Relaxed structures: Zn5HgSe2Te4

The amount of Sb in Zn5HgSe2Te4 was varied, by putting it in place of one Te atom (site 3 of 4) in cells of 36 and 12 atoms. In each cell the atoms and the lattice relaxed.

Sb substituting for Te (site 3 of 4) in Zn5HgSe2Te4 (P3m1), 8.33% Sb, relaxed in PBE (GPAW):
{"group": "P31m", "cell": {"a": 7.409, "c": 21.456}, "sites": [["Hg", "1a", 0, 0, 0.4832], ["Hg", "2b", "1/3", "2/3", 0.5011], ["Sb", "1a", 0, 0, 0.3581], ["Se", "1a", 0, 0, 0.0383], ["Se", "1a", 0, 0, 0.7185], ["Se", "2b", "1/3", "2/3", 0.0366], ["Se", "2b", "1/3", "2/3", 0.718], ["Te", "2b", "1/3", "2/3", 0.3685], ["Te", "3c", 0, 0.3199, 0.5598], ["Te", "3c", 0, 0.3332, 0.8784], ["Te", "3c", 0, 0.3366, 0.198], ["Zn", "1a", 0, 0, 0.155], ["Zn", "1a", 0, 0, 0.8344], ["Zn", "2b", "1/3", "2/3", 0.1523], ["Zn", "2b", "1/3", "2/3", 0.8343], ["Zn", "3c", 0, 0.3324, 0.0031], ["Zn", "3c", 0, 0.3335, 0.6845], ["Zn", "3c", 0, 0.3343, 0.3231]]}

Sb substituting for Te (site 3 of 4) in Zn5HgSe2Te4 (P3m1), 25% Sb, spin-polarized, relaxed in PBE (GPAW):
12
Lattice="4.2438 0 0 -2.1219 -3.6752 0 0 0 -21.6583" pbc="T T T"
Te 0 -2.45 -19.043
Zn 0 0 -18.074
Se 0 0 -15.589
Zn 0 -2.45 -14.846
Te 0 -2.45 -12.174
Hg 0 0 -10.673
Sb 0 0 -7.949
Zn 0 -2.45 -6.937
Te 0 -2.45 -4.276
Zn 0 0 -3.287
Se 0 0 -0.803
Zn 0 -2.45 -0.055
